Relaxed structures: Sc2GaAlN4

One point defect at a time was put into Sc2GaAlN4: N vacancy (next to 4 Sc); N vacancy (next to 1 Al and 3 Sc); N interstitial. The perfect cell has 32 atoms. Its lattice was held, and the atoms relaxed.

A neutral N vacancy (next to 4 Sc) in Sc2GaAlN4 (P3m1), 32-atom cell, spin-polarized, relaxed in PBEsol (VASP):
{"group": "P3m1", "cell": {"a": 6.638, "c": 10.5}, "sites": [["Al", "1b", "1/3", "2/3", 0.495], ["Al", "3d", 0.335, 0.1675, 0.4926], ["Ga", "1a", 0, 0, 0.2569], ["Ga", "3d", 0.0004, 0.5002, 0.2607], ["N", "1a", 0, 0, 0.4481], ["N", "1b", "1/3", "2/3", 0.2071], ["N", "1b", "1/3", "2/3", 0.6747], ["N", "3d", 0.0006, 0.5003, 0.4482], ["N", "3d", 0.3355, 0.1677, 0.6723], ["N", "3d", 0.3357, 0.1678, 0.2074], ["N", "3d", 0.5025, 0.0049, 0.9399], ["Sc", "1a", 0, 0, 0.7242], ["Sc", "1b", "1/3", "2/3", 0.0047], ["Sc", "3d", 0.3306, 0.1653, 0.0056], ["Sc", "3d", 0.5001, 0.0001, 0.7376]]}

A neutral N vacancy (next to 1 Al and 3 Sc) in Sc2GaAlN4 (P3m1), 32-atom cell, spin-polarized, relaxed in PBEsol (VASP):
{"group": "P3m1", "cell": {"a": 6.638, "c": 10.5}, "sites": [["Al", "1a", 0, 0, 0.4965], ["Al", "3d", 0.5004, 0.0007, 0.4951], ["Ga", "1c", "2/3", "1/3", 0.2608], ["Ga", "3d", 0.1663, 0.3327, 0.2609], ["N", "1a", 0, 0, 0.2064], ["N", "1c", "2/3", "1/3", 0.4498], ["N", "1c", "2/3", "1/3", 0.938], ["N", "3d", 0.0003, 0.5002, 0.2081], ["N", "3d", 0.0007, 0.5004, 0.6755], ["N", "3d", 0.1667, 0.3334, 0.4509], ["N", "3d", 0.1679, 0.3357, 0.9325], ["Sc", "1a", 0, 0, 0.9981], ["Sc", "1c", "2/3", "1/3", 0.7395], ["Sc", "3d", 0.0023, 0.5011, 0.0027], ["Sc", "3d", 0.1628, 0.3255, 0.7335]]}

A neutral N interstitial in Sc2GaAlN4 (P3m1), 32-atom cell, spin-polarized, relaxed in PBEsol (VASP):
33
Lattice="-6.6381 0 0 3.319 -5.7487 0 0 0 10.4996" pbc="T T T"
Sc -3.295 -3.941 0.12
Sc 0.076 -3.941 0.12
Sc -4.928 -0.992 0.067
Sc -1.609 -1.092 0.164
N -3.257 -3.821 2.23
N 0.038 -3.821 2.23
N -4.928 -0.939 2.181
N -1.609 -0.959 2.286
Ga -1.609 -2.86 2.834
Ga -4.928 -2.84 2.76
Ga -6.579 -0.002 2.784
Ga -3.278 -0.002 2.784
N -3.258 -5.71 4.729
N 0.04 -5.71 4.729
N -4.928 -2.812 4.704
N -1.609 -2.837 4.799
Al -3.302 -3.802 5.187
Al 0.083 -3.802 5.187
Al -1.609 -0.878 5.228
Al -4.928 -0.904 5.255
N -3.337 -3.786 7.037
N 0.118 -3.786 7.037
N -4.928 -0.881 7.139
N -1.609 -0.846 7.093
Sc -1.609 -2.852 7.523
Sc -3.267 -5.66 7.831
Sc 0.049 -5.66 7.831
Sc -4.928 -2.814 7.764
N -1.609 -4.141 9.292
N -1.609 -2.86 9.706
N -4.928 -2.95 9.9
N -3.173 -0.124 9.96
N -0.045 -0.124 9.96
